Relaxed structures: FeCo5Ga4

Biaxial strain was applied to FeCo5Ga4 in the (100) plane. Positive strain is tensile. The atoms and the rest of the lattice relaxed, so that the only stress is the imposed one.

FeCo5Ga4 (P4/mmm), spin-polarized, relaxed in PBEsol (VASP):
{"group": "P4/mmm", "cell": {"a": 2.837, "c": 14.143}, "sites": [["Co", "1d", 0.5, 0.5, 0.5], ["Co", "2h", 0.5, 0.5, 0.0953], ["Co", "2h", 0.5, 0.5, 0.299], ["Fe", "1a", 0, 0, 0], ["Ga", "2g", 0, 0, 0.1968], ["Ga", "2g", 0, 0, 0.3991]]}

FeCo5Ga4 (P4/mmm), -0.8% biaxial strain in the (100) plane, spin-polarized, relaxed in PBEsol (VASP):
{"group": "Pmmm", "cell": {"a": 2.814, "b": 2.869, "c": 14.03}, "sites": [["Co", "1h", 0.5, 0.5, 0.5], ["Co", "2t", 0.5, 0.5, 0.0955], ["Co", "2t", 0.5, 0.5, 0.2988], ["Fe", "1a", 0, 0, 0], ["Ga", "2q", 0, 0, 0.1968], ["Ga", "2q", 0, 0, 0.3991]]}

FeCo5Ga4 (P4/mmm), +0.8% biaxial strain in the (100) plane, spin-polarized, relaxed in PBEsol (VASP):
{"group": "Pmmm", "cell": {"a": 2.809, "b": 2.86, "c": 14.256}, "sites": [["Co", "1h", 0.5, 0.5, 0.5], ["Co", "2t", 0.5, 0.5, 0.0952], ["Co", "2t", 0.5, 0.5, 0.2991], ["Fe", "1a", 0, 0, 0], ["Ga", "2q", 0, 0, 0.1969], ["Ga", "2q", 0, 0, 0.3992]]}

FeCo5Ga4 (P4/mmm), +1.6% biaxial strain in the (100) plane, spin-polarized, relaxed in PBEsol (VASP):
{"group": "Pmmm", "cell": {"a": 2.783, "b": 2.882, "c": 14.369}, "sites": [["Co", "1h", 0.5, 0.5, 0.5], ["Co", "2t", 0.5, 0.5, 0.0951], ["Co", "2t", 0.5, 0.5, 0.2992], ["Fe", "1a", 0, 0, 0], ["Ga", "2q", 0, 0, 0.197], ["Ga", "2q", 0, 0, 0.3992]]}

FeCo5Ga4 (P4/mmm), +1.6% biaxial strain in the (100) plane, other dimensions held, spin-polarized, relaxed in PBEsol (VASP):
{"group": "Pmmm", "cell": {"a": 2.837, "b": 2.882, "c": 14.369}, "sites": [["Co", "1h", 0.5, 0.5, 0.5], ["Co", "2t", 0.5, 0.5, 0.095], ["Co", "2t", 0.5, 0.5, 0.2991], ["Fe", "1a", 0, 0, 0], ["Ga", "2q", 0, 0, 0.1968], ["Ga", "2q", 0, 0, 0.3991]]}
